Relaxed structures: SiC

One point defect at a time was put into SiC: C vacancy; Si vacancy. The perfect cell has 54 atoms. Its lattice was held, and the atoms relaxed.

A neutral C vacancy in SiC (F-43m), 54-atom cell, spin-polarized, relaxed in PBE (VASP):
{"group": "F-43m", "cell": {"a": 13.138}, "sites": [["C", "16e", 0.0833, 0.0833, 0.9167], ["C", "16e", 0.0834, 0.0834, 0.5834], ["C", "24g", 0.0833, 0.25, 0.75], ["C", "48h", 0.0834, 0.0834, 0.2494], ["Si", "4a", 0, 0, 0], ["Si", "16e", 0.1657, 0.1657, 0.3343], ["Si", "16e", 0.1668, 0.1668, 0.6668], ["Si", "24f", 0, 0, 0.334], ["Si", "48h", 0.0003, 0.1667, 0.8333]]}
